Li3Ag2F5 (Immm)

The starting structure is that of LiF (Fm-3m), with 2/5 of the Li replaced by Ag in one ordered arrangement.

How was it computed?
Structure relaxed by PBEsol in a DFT program. Also run on that structure: the hybrid HSE06. Relaxed separately: the machine-learned potential PET-MAD-S 1.6.

Computing times, on virtual CPUs of a shared Intel Xeon (Granite Rapids) server
Method | k-points | One run
PBEsol | 8×8×8 | 81 s on 1 CPU
r2SCAN | 8×8×8 | 87 s on 1 CPU
HSE06 | 5×5×5 | 1.8 min on 4 CPUs
PET-MAD-S 1.6 | n/a | 1 s on 1 CPU
One run is the wall time to compute the 10-atom cell from scratch, at fixed geometry with those k-points, plus any analysis of its bands, orbitals and charges, which differs between methods.

A machine-learned potential finds that this structure, once disturbed, distorts and gains at least 9 meV per atom. The HSE06 k-mesh misses a band edge, which was reached by a step of 0.12 eV along the PBEsol bands.

What does the calculation predict?
Band gap (eV): PBEsol gives 0.81, HSE06 gives 2.61
Formation energy (eV/atom): PBEsol gives −2.087, PET-MAD-S 1.6 gives −2.343
Volume per atom (Å³): PBEsol gives 10.46, PET-MAD-S 1.6 gives 10.57
Harmonic-mean electron mass (m_e): PBEsol gives 0.897
Harmonic-mean hole mass (m_e): PBEsol gives 2.15
Highest TO phonon at Γ (cm⁻¹): PBEsol gives 538, PET-MAD-S 1.6 gives 540

In PBEsol the gap is indirect; the valence edge is mainly Ag d and F p; the conduction edge is mainly Ag s and F p.

What is known of its stability?
At 0 K, PBEsol finds it unstable, with imaginary vibration at the zone centre (down to 96i cm⁻¹).

Where are the atoms?
data_Li3Ag2F5
_symmetry_space_group_name_H-M 'Immm'
_symmetry_Int_Tables_number 71
_cell_length_a 2.873
_cell_length_b 4.398
_cell_length_c 16.559
_cell_angle_alpha 90
_cell_angle_beta 90
_cell_angle_gamma 90
loop_
_atom_site_label
_atom_site_fract_x
_atom_site_fract_y
_atom_site_fract_z
Li1 0 0 0.0815
Li2 0 0 0.5
F1 0 0.5 0.0824
F2 0.5 0 0.1632
F3 0.5 0 0
Ag1 0 0 0.2946

Li has 6 F at 1.97 to 2.20 Å.